Relaxed structures: SnSi3C2Ge2

One point defect at a time was put into SnSi3C2Ge2: Sn-on-Si antisite (site 5 of 6); Si vacancy (site 6 of 6). The perfect cell has 32 atoms. Its lattice was held, and the atoms relaxed.

SnSi3C2Ge2 (Pm), relaxed in r2SCAN:
{"group": "Pm", "cell": {"a": 6.278, "b": 3.604, "c": 12.002, "beta": 99.6}, "sites": [["C", "1a", 0.0162, 0, 0.0318], ["C", "1b", 0.0148, 0.5, 0.4837], ["C", "1b", 0.2368, 0.5, 0.2442], ["C", "1b", 0.4953, 0.5, 0.0276], ["Ge", "1a", 0.2362, 0, 0.7406], ["Ge", "1a", 0.4978, 0, 0.4852], ["Ge", "1a", 0.7447, 0, 0.2496], ["Ge", "1b", 0.7676, 0.5, 0.7466], ["Si", "1a", 0.0848, 0, 0.1883], ["Si", "1a", 0.5591, 0, 0.6816], ["Si", "1a", 0.8565, 0, 0.4429], ["Si", "1b", 0.0607, 0.5, 0.647], ["Si", "1b", 0.277, 0.5, 0.4104], ["Si", "1b", 0.5157, 0.5, 0.1884], ["Sn", "1a", 0.3136, 0, 0.9597], ["Sn", "1b", 0.8233, 0.5, 0.9725]]}

SnSi3C2Ge2 (Pm), relaxed in PBEsol:
{"group": "Pm", "cell": {"a": 6.26, "b": 3.584, "c": 11.99, "beta": 99.58}, "sites": [["C", "1a", 0.0165, 0, 0.4821], ["C", "1a", 0.2342, 0, 0.2434], ["C", "1a", 0.495, 0, 0.028], ["C", "1b", 0.0151, 0.5, 0.0322], ["Ge", "1a", 0.7702, 0, 0.7477], ["Ge", "1b", 0.2342, 0.5, 0.742], ["Ge", "1b", 0.5005, 0.5, 0.4843], ["Ge", "1b", 0.7441, 0.5, 0.2501], ["Si", "1a", 0.0608, 0, 0.6444], ["Si", "1a", 0.276, 0, 0.4085], ["Si", "1a", 0.513, 0, 0.1888], ["Si", "1b", 0.0856, 0.5, 0.1893], ["Si", "1b", 0.5576, 0.5, 0.6808], ["Si", "1b", 0.862, 0.5, 0.4438], ["Sn", "1a", 0.8223, 0, 0.9738], ["Sn", "1b", 0.3129, 0.5, 0.9609]]}

A neutral Sn-on-Si antisite (site 5 of 6) in SnSi3C2Ge2 (Pm), 32-atom cell, relaxed in r2SCAN:
32
Lattice="0 -7.2073 0 6.2784 -3.6036 0.024 -2.0476 3.6036 11.8261" pbc="T T T"
Sn 1.049 -5.405 0.348
Sn 1.038 -1.802 0.33
Sn 4.218 -7.208 0.503
Sn 4.218 -3.603 0.503
Ge 0.976 -1.802 2.921
Ge 0.942 -5.405 3.013
Ge 4.297 -7.203 3.085
Ge 4.297 -3.608 3.085
Si 2.136 -7.219 3.717
Si 2.136 -3.591 3.717
Si 5.256 -5.405 4.14
Si 5.18 -9.009 4.203
Ge 2.026 -3.453 6.011
C -0.982 -1.802 6.015
Ge 2.026 -0.151 6.011
C 5.14 -1.802 6.132
Si -0.232 -3.577 6.582
Si -0.232 -0.027 6.582
Sn 3.278 -5.405 6.953
Si 3.361 -1.802 7.015
Ge 0.049 -3.596 8.882
Ge 0.049 -0.007 8.882
C 3.235 -1.802 8.972
C 3.204 -5.405 9.162
Si 1.368 -1.802 9.616
Si 4.068 -7.182 9.666
Si 1.332 -5.405 9.675
Si 4.068 -3.628 9.666
C 4.194 -7.212 11.506
C 4.194 -3.599 11.506
C 1.17 -1.802 11.521
C 1.141 -5.405 11.556

A neutral Sn-on-Si antisite (site 5 of 6) in SnSi3C2Ge2 (Pm), 32-atom cell, relaxed in PBEsol:
32
Lattice="0 -7.1678 0 6.2596 -3.5839 0.0239 -2.0416 3.5839 11.8152" pbc="T T T"
Sn 1.054 -5.376 0.335
Sn 1.041 -1.792 0.314
Sn 4.212 -7.169 0.491
Sn 4.212 -3.583 0.491
Ge 0.957 -1.792 2.904
Ge 0.927 -5.376 3.002
Ge 4.307 -7.166 3.069
Ge 4.307 -3.586 3.069
Si 2.14 -7.182 3.708
Si 2.14 -3.569 3.708
Si 5.162 -8.96 4.232
Si 5.235 -5.376 4.165
Ge 1.993 -3.403 5.999
C -1.005 -1.792 6.03
Ge 1.993 -0.181 5.999
C 5.123 -1.792 6.15
Si -0.269 -3.559 6.575
Si -0.269 -0.025 6.575
Sn 3.243 -5.376 6.957
Si 3.375 -1.792 7.043
Ge 0.055 -3.577 8.873
Ge 0.055 -0.007 8.873
C 3.245 -1.792 8.98
C 3.205 -5.376 9.155
Si 4.054 -7.145 9.645
Si 4.054 -3.607 9.645
Si 1.387 -1.792 9.607
Si 1.345 -5.376 9.667
C 4.187 -7.171 11.489
C 1.141 -5.376 11.546
C 4.187 -3.581 11.489
C 1.171 -1.792 11.509

A neutral Si vacancy (site 6 of 6) in SnSi3C2Ge2 (Pm), 32-atom cell, relaxed in r2SCAN:
31
Lattice="0 -7.2073 0 6.2784 -3.6036 0.024 -2.0476 3.6036 11.8261" pbc="T T T"
Sn 4.618 -3.604 0.21
Sn 1.263 -5.378 0.292
Sn 1.263 -1.829 0.292
Sn 4.397 -7.207 0.517
Ge 0.901 -5.433 2.971
Ge 4.255 -3.604 2.987
Ge 0.901 -1.774 2.971
Ge 4.276 -7.207 3.119
Si 2.053 -3.604 3.737
Si 2.109 -7.207 3.801
Si 5.126 -9.042 4.235
Si 5.126 -5.372 4.235
Ge 1.868 -3.604 6.082
Ge 2.04 0 6.13
C 5.02 -5.367 6.179
C 5.02 -1.84 6.179
Si -0.305 0 6.626
Si -0.485 -3.604 6.832
Si 3.232 -5.322 7.031
Si 3.232 -1.885 7.031
C 3.055 -5.02 8.845
C 3.055 -2.188 8.845
Ge 0.091 0 8.912
Ge -0.404 -3.604 9.324
Si 1.399 -5.314 9.629
Si 4.057 -3.604 9.595
Si 1.399 -1.893 9.629
C -1.543 -3.604 11.142
C -1.944 0 11.432
C 1.385 -5.425 11.513
C 1.385 -1.782 11.513

A neutral Si vacancy (site 6 of 6) in SnSi3C2Ge2 (Pm), 32-atom cell, relaxed in PBEsol:
31
Lattice="0 -7.1678 0 6.2596 -3.5839 0.0239 -2.0416 3.5839 11.8152" pbc="T T T"
Sn 4.621 -3.584 0.173
Sn 1.272 -5.35 0.286
Sn 1.272 -1.818 0.286
Sn 4.4 -7.168 0.511
Ge 4.247 -3.584 2.949
Ge 0.877 -5.408 2.955
Ge 0.877 -1.76 2.955
Ge 4.285 -7.168 3.109
Si 2.048 -3.584 3.739
Si 2.111 -7.168 3.798
Si 5.099 -9.006 4.259
Si 5.099 -5.329 4.259
Ge 1.841 -3.584 6.087
Ge 2.024 0 6.128
C 4.995 -5.34 6.189
C 4.995 -1.828 6.189
Si -0.325 0 6.611
Si -0.513 -3.584 6.829
Si 3.223 -5.295 7.039
Si 3.223 -1.873 7.039
C 3.068 -5.01 8.851
C 3.068 -2.158 8.851
Ge 0.107 0 8.903
Ge -0.447 -3.584 9.315
Si 1.401 -5.268 9.614
Si 4.057 -3.584 9.584
Si 1.401 -1.9 9.614
C -1.538 -3.584 11.121
C -1.921 0 11.421
C 1.386 -5.39 11.499
C 1.386 -1.778 11.499
